Relaxed structures: La2Cr2CSi2

The amount of Sb in La2Cr2CSi2 was varied, by putting it in place of one Si atom in cells of 35 and 14 atoms. In each cell the atoms and the lattice relaxed.

La2Cr2CSi2 (I4/mmm), relaxed in optB86b-vdW (VASP):
{"group": "I4/mmm", "cell": {"a": 4.01, "c": 15.696}, "sites": [["C", "2a", 0, 0, 0], ["Cr", "4c", 0, 0.5, 0], ["La", "4e", 0, 0, 0.1632], ["Si", "4e", 0, 0, 0.4061]]}

La2Cr2CSi2 (I4/mmm), relaxed in r2SCAN+SOC (our DFT code):
{"group": "I4/mmm", "cell": {"a": 4.014, "c": 16.366}, "sites": [["C", "2a", 0, 0, 0], ["Cr", "4c", 0, 0.5, 0], ["La", "4e", 0, 0, 0.1554], ["Si", "4e", 0, 0, 0.4117]]}

Sb substituting for Si in La2Cr2CSi2 (I4/mmm), 10% Sb, relaxed in r2SCAN (our DFT code):
{"group": "I4", "cell": {"a": 9.033, "c": 16.295}, "sites": [["C", "2a", 0, 0, 0.5979], ["C", "8c", 0.0994, 0.7005, 0.1009], ["Cr", "4b", 0, 0.5, 0.0999], ["Cr", "8c", 0.0992, 0.2001, 0.5981], ["Cr", "8c", 0.1007, 0.2006, 0.0993], ["La", "2a", 0, 0, 0.4414], ["La", "2a", 0, 0, 0.7533], ["La", "8c", 0.1005, 0.7007, 0.9446], ["La", "8c", 0.1053, 0.685, 0.2569], ["Sb", "2a", 0, 0, 0.2133], ["Si", "2a", 0, 0, 0.0114], ["Si", "8c", 0.1003, 0.6994, 0.51], ["Si", "8c", 0.1023, 0.702, 0.6861]]}

Sb substituting for Si in La2Cr2CSi2 (I4/mmm), 10% Sb, relaxed in PBEsol (our DFT code):
{"group": "I4", "cell": {"a": 8.938, "c": 15.763}, "sites": [["C", "2a", 0, 0, 0.5986], ["C", "8c", 0.0995, 0.7001, 0.1006], ["Cr", "4b", 0, 0.5, 0.0998], ["Cr", "8c", 0.0993, 0.2002, 0.5984], ["Cr", "8c", 0.1006, 0.2011, 0.0992], ["La", "2a", 0, 0, 0.437], ["La", "2a", 0, 0, 0.7595], ["La", "8c", 0.1007, 0.7009, 0.9388], ["La", "8c", 0.1046, 0.6859, 0.2626], ["Sb", "2a", 0, 0, 0.2133], ["Si", "2a", 0, 0, 0.0077], ["Si", "8c", 0.1003, 0.6992, 0.5068], ["Si", "8c", 0.1026, 0.7017, 0.6897]]}

Sb substituting for Si in La2Cr2CSi2 (I4/mmm), 10% Sb, relaxed in r2SCAN+SOC (our DFT code):
{"group": "I4", "cell": {"a": 9.031, "c": 16.286}, "sites": [["C", "2a", 0, 0, 0.5979], ["C", "8c", 0.0994, 0.7005, 0.1009], ["Cr", "4b", 0, 0.5, 0.0998], ["Cr", "8c", 0.0992, 0.2001, 0.5981], ["Cr", "8c", 0.1007, 0.2006, 0.0992], ["La", "2a", 0, 0, 0.4412], ["La", "2a", 0, 0, 0.7536], ["La", "8c", 0.1005, 0.7006, 0.9443], ["La", "8c", 0.1052, 0.685, 0.2571], ["Sb", "2a", 0, 0, 0.2135], ["Si", "2a", 0, 0, 0.0113], ["Si", "8c", 0.1003, 0.6994, 0.5099], ["Si", "8c", 0.1024, 0.702, 0.6862]]}

Sb substituting for Si in La2Cr2CSi2 (I4/mmm), 10% Sb, relaxed in HSE06 (our DFT code):
{"group": "I4", "cell": {"a": 9.01, "c": 16.213}, "sites": [["C", "2a", 0, 0, 0.3982], ["C", "8c", 0.0997, 0.6998, 0.9009], ["Cr", "4b", 0, 0.5, 0.3999], ["Cr", "8c", 0.0994, 0.2001, 0.3981], ["Cr", "8c", 0.1005, 0.2, 0.8995], ["La", "2a", 0, 0, 0.243], ["La", "2a", 0, 0, 0.5523], ["La", "8c", 0.1004, 0.7004, 0.7458], ["La", "8c", 0.1047, 0.686, 0.0555], ["Sb", "2a", 0, 0, 0.0116], ["Si", "2a", 0, 0, 0.8117], ["Si", "8c", 0.1001, 0.6997, 0.309], ["Si", "8c", 0.1022, 0.702, 0.4871]]}

Sb substituting for Si in La2Cr2CSi2 (I4/mmm), 25% Sb, relaxed in r2SCAN (our DFT code):
14
Lattice="-4.0858 4.0858 0 -4.086 -4.086 0 2.043 2.043 8.0583" pbc="T T T"
Cr -4.114 -2.043 0.041
Cr -6.129 -0.028 0.041
Cr -2.043 0.028 0.041
Cr -4.058 2.043 0.041
Si -2.043 -2.043 1.491
Si -2.043 2.043 1.497
La -4.086 0 2.534
La 0 0 2.541
La -2.043 -2.043 5.497
La -2.043 2.043 5.498
Sb 0 0 6.383
Si -4.086 0 6.643
C -2.043 2.043 8.049
C -2.043 -2.043 8.052

Sb substituting for Si in La2Cr2CSi2 (I4/mmm), 25% Sb, relaxed in PBEsol (our DFT code):
14
Lattice="-4.0384 4.0384 0 -4.039 -4.039 0 2.0195 2.0195 7.8444" pbc="T T T"
Cr -4.069 -2.02 0.038
Cr -6.058 -0.03 0.038
Cr -2.019 0.03 0.038
Cr -4.009 2.019 0.038
Si -2.019 -2.019 1.487
Si -2.019 2.019 1.494
La -4.039 0 2.542
La 0 0 2.541
La -2.019 -2.019 5.27
La -2.019 2.019 5.276
Sb 0 0 6.205
Si -4.039 0 6.424
C -2.019 -2.019 7.835
C -2.019 2.019 7.837

Sb substituting for Si in La2Cr2CSi2 (I4/mmm), 25% Sb, relaxed in optB86b-vdW (VASP):
14
Lattice="-4.0748 4.0748 0 -4.0752 -4.0752 0 2.0376 2.0376 7.838" pbc="T T T"
Cr -4.108 -2.038 0.039
Cr -6.113 -0.033 0.039
Cr -2.037 0.033 0.039
Cr -4.042 2.037 0.039
Si -2.038 -2.038 1.51
Si -2.037 2.037 1.517
La -4.075 0 2.558
La 0 0 2.552
La -2.038 -2.038 5.247
La -2.037 2.037 5.255
Sb 0 0 6.179
Si -4.075 0 6.392
C -2.038 -2.038 7.828
C -2.037 2.037 7.832

Sb substituting for Si in La2Cr2CSi2 (I4/mmm), 25% Sb, relaxed in r2SCAN+SOC (our DFT code):
14
Lattice="-4.0852 4.0852 0 -4.0853 -4.0853 0 2.0427 2.0427 8.0515" pbc="T T T"
Cr -4.113 -2.043 0.042
Cr -6.128 -0.028 0.042
Cr -2.042 0.028 0.042
Cr -4.057 2.043 0.042
Si -2.043 -2.043 1.492
Si -2.043 2.043 1.497
La -4.085 0 2.536
La 0 0 2.542
La -2.043 -2.043 5.488
La -2.043 2.043 5.49
Sb 0 0 6.375
Si -4.085 0 6.635
C -2.043 -2.043 8.044
C -2.043 2.043 8.042

Sb substituting for Si in La2Cr2CSi2 (I4/mmm), 25% Sb, relaxed in HSE06 (our DFT code):
14
Lattice="-4.0801 4.0801 0 -4.0789 -4.0789 0 2.0394 2.0394 8.0625" pbc="T T T"
Cr -4.094 -2.039 0.039
Cr -6.119 -0.014 0.039
Cr -2.04 0.015 0.039
Cr -4.065 2.04 0.039
Si -2.039 -2.039 1.487
Si -2.04 2.04 1.502
La -4.08 0.001 2.5
La 0 0 2.492
La -2.039 -2.039 5.546
La -2.04 2.04 5.548
Sb 0 0 6.407
Si -4.08 0.001 6.631
C -2.039 -2.039 8.052
C -2.04 2.04 8.055
